Computed properties of ZrIn2Al (I-4m2)

The starting structure is a calculated one from the Alexandria database (agm003168912).

The geometry is from r2SCAN (our DFT code, 500 eV cutoff) under symmetry constraints. Values from the hybrid HSE06 (our DFT code), PBEsol (our DFT code) and the machine-learned potential SevenNet-0 follow a separate relaxation.

Computing times, on virtual CPUs of a shared AMD EPYC server
Method | k-points | One run
r2SCAN (our DFT code) | 9×9×9 | 40 s on 1 CPU
r2SCAN (VASP) | 9×9×9 | not given
PBEsol (our DFT code) | 9×9×9 | 19 s on 1 CPU
r2SCAN-L (VASP) | 9×9×9 | not given
LAK (VASP) | 9×9×9 | not given
HSE06 (our DFT code) | 7×7×7 | 43 s on 2 CPUs
SevenNet-0 | n/a | under 1 s on 1 CPU
One run is the wall time to compute the 4-atom cell from scratch, at fixed geometry with those k-points, plus any analysis of its bands, orbitals and charges, which differs between methods.

The Fermi velocity is from interpolated bands, which at times puts it 10 to 20% too low. HSE06 tends to make a metal's bands too wide and its moments too large, so a GGA is often nearer to measurement. The density of states is a broadened average over interpolated bands, and can be 20% or more from the value at the Fermi level itself.

Tetragonal, I-4m2 (No. 119), with a = 4.167 Å, c = 9.579 Å
Al 2d (1/2, 0, 1/4)
Zr 2a (0, 0, 0)
In 2b (0, 0, 1/2), 2c (0, 1/2, 1/4)

Property | r2SCAN | HSE06 | PBEsol | SevenNet-0
Formation energy (eV/atom) | −0.333 | −0.329 | −0.309 | −0.221
Volume per atom (Å³) | 20.79 | 20.77 | 20.33 | 20.86
Bulk modulus (GPa) | n/a | 93 | 95 | n/a
Density of states at E_F (states/eV per atom) | 0.34 | 0.29 | 0.36 | n/a
Shear modulus (GPa) | n/a | 64 | 63 | n/a
Debye temperature from elasticity (K) | n/a | 364 | 359 | n/a
Highest phonon at Γ (cm⁻¹) | 217 | 217 | 219 | 207
Mean Fermi velocity (10⁵ m/s) | 6.6 | 7.7 | 6.1 | n/a

It has no band gap in r2SCAN, and the states at the Fermi level are mainly Zr d and In p. It has none in HSE06 either.

At 0 K, r2SCAN finds no imaginary vibration at the zone centre, though SevenNet-0 finds almost no stiffness against one strain.